Relaxed structures: La2O3

Biaxial strain was applied to La2O3 in the (0001) plane. Positive strain is tensile. The atoms and the rest of the lattice relaxed, so that the only stress is the imposed one.

La2O3 (P-3m1), -2.4% biaxial strain in the (0001) plane, relaxed in PBEsol (VASP):
{"group": "P-3m1", "cell": {"a": 3.811, "c": 6.222}, "sites": [["La", "2d", "1/3", "2/3", 0.246], ["O", "1a", 0, 0, 0], ["O", "2d", "1/3", "2/3", 0.6418]]}

La2O3 (P-3m1), -1.2% biaxial strain in the (0001) plane, relaxed in PBEsol (VASP):
{"group": "P-3m1", "cell": {"a": 3.858, "c": 6.129}, "sites": [["La", "2d", "1/3", "2/3", 0.2458], ["O", "1a", 0, 0, 0], ["O", "2d", "1/3", "2/3", 0.6439]]}

La2O3 (P-3m1), +1.2% biaxial strain in the (0001) plane, relaxed in PBEsol (VASP):
{"group": "P-3m1", "cell": {"a": 3.951, "c": 5.941}, "sites": [["La", "2d", "1/3", "2/3", 0.2447], ["O", "1a", 0, 0, 0], ["O", "2d", "1/3", "2/3", 0.6483]]}

La2O3 (P-3m1), +2.4% biaxial strain in the (0001) plane, relaxed in PBEsol (VASP):
{"group": "P-3m1", "cell": {"a": 3.998, "c": 5.846}, "sites": [["La", "2d", "1/3", "2/3", 0.2438], ["O", "1a", 0, 0, 0], ["O", "2d", "1/3", "2/3", 0.6508]]}

La2O3 (P-3m1), +2.4% biaxial strain in the (0001) plane, other dimensions held, relaxed in PBEsol (VASP):
{"group": "P-3m1", "cell": {"a": 3.998, "c": 6.036}, "sites": [["La", "2d", "1/3", "2/3", 0.2476], ["O", "1a", 0, 0, 0], ["O", "2d", "1/3", "2/3", 0.6468]]}
